Relaxed structures: W2GeSi3

Films of W2GeSi3 were cut with (001), (010) or (100) faces. Each has the bulk's composition, and bare surfaces. Indices refer to the conventional cell of the ordered crystal (P21/m). On the tetragonal axes of the simpler crystal in which Si and Ge aren't told apart, (001) is of the type {112}, (010) is of the type {110} and (100) is of the type {116}. The in-plane lattice was held at the bulk's, and all atoms relaxed.

W2GeSi3 (P21/m), relaxed in r2SCAN+SOC:
{"group": "P2_1/m", "cell": {"a": 4.561, "b": 4.583, "c": 7.93, "beta": 90.3}, "sites": [["Ge", "2e", 0.1253, 0.25, 0.7093], ["Si", "2e", 0.1261, 0.25, 0.0461], ["Si", "2e", 0.3691, 0.75, 0.4612], ["Si", "2e", 0.3825, 0.75, 0.7952], ["W", "2e", 0.1303, 0.25, 0.374], ["W", "2e", 0.3735, 0.75, 0.1216]]}

The (001) surface of W2GeSi3 (P21/m), 7.9 Å film, relaxed in r2SCAN:
12
Lattice="4.5626 0 0 0 4.5836 0 0 0 20.2973" pbc="T T F"
Si 1.365 3.438 6.471
W 0.678 1.146 7.312
Ge 3.94 3.438 7.771
Si 2.879 1.146 8.474
W 1.712 3.438 9.22
Si 0.58 1.146 9.817
Si 3.993 3.438 10.48
W 2.861 1.146 11.078
Si 1.694 3.438 11.823
Ge 0.633 1.146 12.526
W 3.895 3.438 12.985
Si 3.208 1.146 13.826

The (001) surface of W2GeSi3 (P21/m), 7.9 Å film, relaxed in PBEsol:
12
Lattice="4.5635 0 0 0 4.5676 0 0 0 20.2973" pbc="T T F"
Si 1.44 3.426 6.509
W 0.697 1.142 7.325
Ge 3.951 3.426 7.741
Si 2.897 1.142 8.475
W 1.715 3.426 9.226
Si 0.583 1.142 9.829
Si 3.991 3.426 10.469
W 2.859 1.142 11.071
Si 1.677 3.426 11.822
Ge 0.623 1.142 12.557
W 3.877 3.426 12.972
Si 3.134 1.142 13.788

The (001) surface of W2GeSi3 (P21/m), 7.9 Å film, relaxed in r2SCAN+SOC:
12
Lattice="4.5617 0 0 0 4.5833 0 0 0 20.2973" pbc="T T F"
Si 1.36 3.437 6.464
W 0.677 1.146 7.314
Ge 3.934 3.437 7.761
Si 2.879 1.146 8.476
W 1.711 3.437 9.219
Si 0.58 1.146 9.819
Si 3.992 3.437 10.479
W 2.861 1.146 11.078
Si 1.693 3.437 11.821
Ge 0.638 1.146 12.536
W 3.895 3.437 12.983
Si 3.212 1.146 13.834

The (010) surface of W2GeSi3 (P21/m), 9.1 Å film, relaxed in r2SCAN:
24
Lattice="7.9302 -0.0169 0 -0.0128 4.5626 0 0 0 19.8486" pbc="T T F"
Ge 5.583 0.487 6.254
Si 1.598 2.782 6.42
Si 0.375 0.608 6.495
Si 4.259 2.896 6.498
W 2.946 0.592 6.628
W 6.964 2.828 6.621
Si 6.287 1.708 8.728
W 0.964 1.709 8.818
Si 3.657 1.672 8.78
Ge 2.287 3.972 8.774
W 4.957 3.965 8.781
Si 7.549 3.981 8.766
W 6.953 2.836 11.03
Si 0.368 0.564 11.083
W 2.96 0.581 11.068
Ge 5.63 0.574 11.074
Si 1.631 2.837 11.121
Si 4.26 2.873 11.068
W 0.953 1.718 13.227
W 4.971 3.954 13.221
Si 3.658 1.65 13.35
Si 6.32 1.764 13.428
Si 7.543 3.937 13.353
Ge 2.334 4.059 13.595

The (010) surface of W2GeSi3 (P21/m), 9.1 Å film, relaxed in PBEsol:
24
Lattice="7.9116 0.0002 0 -0.0029 4.5635 0 0 0 19.8486" pbc="T T F"
Ge 5.577 0.514 6.263
Si 1.606 2.797 6.434
Si 0.374 0.607 6.507
Si 4.26 2.898 6.503
W 2.942 0.596 6.638
W 6.956 2.849 6.631
Si 6.272 1.718 8.727
W 0.967 1.712 8.828
Si 3.651 1.683 8.782
Ge 2.29 3.975 8.78
W 4.954 3.976 8.786
Si 7.545 4.001 8.77
W 6.942 2.852 11.021
Si 0.364 0.562 11.078
W 2.955 0.587 11.062
Ge 5.618 0.589 11.068
Si 1.637 2.846 11.122
Si 4.258 2.881 11.066
W 0.952 1.715 13.218
W 4.967 3.968 13.211
Si 3.649 1.666 13.346
Si 7.535 3.957 13.342
Si 6.302 1.766 13.414
Ge 2.332 4.049 13.586

The (010) surface of W2GeSi3 (P21/m), 9.1 Å film, relaxed in r2SCAN+SOC:
24
Lattice="7.9299 -0.0179 0 -0.0133 4.5617 0 0 0 19.8486" pbc="T T F"
Ge 5.58 0.488 6.239
Si 1.596 2.782 6.414
Si 0.376 0.603 6.495
Si 4.261 2.889 6.498
W 2.946 0.59 6.628
W 6.964 2.826 6.62
Si 6.286 1.706 8.727
W 0.964 1.709 8.817
Si 3.658 1.672 8.78
Ge 2.286 3.97 8.774
W 4.957 3.964 8.778
Si 7.549 3.98 8.766
W 6.952 2.835 11.032
Si 0.368 0.563 11.082
W 2.959 0.58 11.07
Ge 5.63 0.574 11.074
Si 1.631 2.838 11.122
Si 4.259 2.872 11.068
W 0.953 1.718 13.228
W 4.971 3.954 13.221
Si 3.655 1.655 13.35
Si 6.32 1.762 13.434
Si 7.541 3.941 13.353
Ge 2.336 4.056 13.61

The (100) surface of W2GeSi3 (P21/m), 9.1 Å film, relaxed in r2SCAN:
24
Lattice="4.5836 0 0 0 7.9302 0 0 0 20.9835" pbc="T T F"
Ge 3.438 2.376 6.376
Si 3.438 7.61 6.534
W 3.438 5.046 6.691
Si 1.146 4.263 7.481
Si 1.146 1.597 7.622
W 1.146 6.92 7.661
W 3.438 0.995 8.784
Si 3.438 3.64 8.76
Si 3.438 6.315 8.806
Si 1.146 0.346 9.884
W 1.146 2.964 9.881
Ge 1.146 5.603 9.884
Ge 3.438 2.333 11.1
W 3.438 4.972 11.103
Si 3.438 7.591 11.099
Si 1.146 1.621 12.177
Si 1.146 4.297 12.223
W 1.146 6.941 12.199
W 3.438 1.016 13.322
Si 3.438 6.339 13.362
Si 3.438 3.673 13.502
W 1.146 2.89 14.293
Si 1.146 0.327 14.449
Ge 1.146 5.56 14.607

The (100) surface of W2GeSi3 (P21/m), 9.1 Å film, relaxed in PBEsol:
24
Lattice="4.5676 0 0 0 7.9116 0 0 0 20.9835" pbc="T T F"
Ge 3.426 2.396 6.377
Si 3.426 7.627 6.529
W 3.426 5.064 6.695
Si 1.142 4.262 7.468
Si 1.142 1.599 7.601
W 1.142 6.912 7.657
W 3.426 1.005 8.79
Si 3.426 3.644 8.758
Si 3.426 6.312 8.814
Si 1.142 0.346 9.884
W 1.142 2.955 9.878
Ge 1.142 5.586 9.878
Ge 3.426 2.331 11.105
W 3.426 4.962 11.106
Si 3.426 7.571 11.099
Si 1.142 1.606 12.169
Si 1.142 4.273 12.225
W 1.142 6.912 12.193
W 3.426 1.006 13.326
Si 3.426 6.319 13.383
Si 3.426 3.656 13.516
W 1.142 2.853 14.288
Si 1.142 0.29 14.454
Ge 1.142 5.521 14.607

The (100) surface of W2GeSi3 (P21/m), 9.1 Å film, relaxed in r2SCAN+SOC:
24
Lattice="4.5833 0 0 0 7.9299 0 0 0 20.9835" pbc="T T F"
Ge 3.437 2.375 6.372
Si 3.437 7.61 6.533
W 3.437 5.047 6.693
Si 1.146 4.263 7.477
Si 1.146 1.598 7.616
W 1.146 6.921 7.663
W 3.437 0.994 8.785
Si 3.437 3.637 8.759
Si 3.437 6.315 8.807
Si 1.146 0.346 9.884
W 1.146 2.963 9.88
Ge 1.146 5.6 9.884
Ge 3.437 2.336 11.1
W 3.437 4.973 11.104
Si 3.437 7.589 11.099
Si 1.146 1.62 12.176
Si 1.146 4.299 12.225
W 1.146 6.942 12.199
W 3.437 1.014 13.32
Si 3.437 6.338 13.368
Si 3.437 3.673 13.507
W 1.146 2.889 14.291
Si 1.146 0.326 14.451
Ge 1.146 5.561 14.612
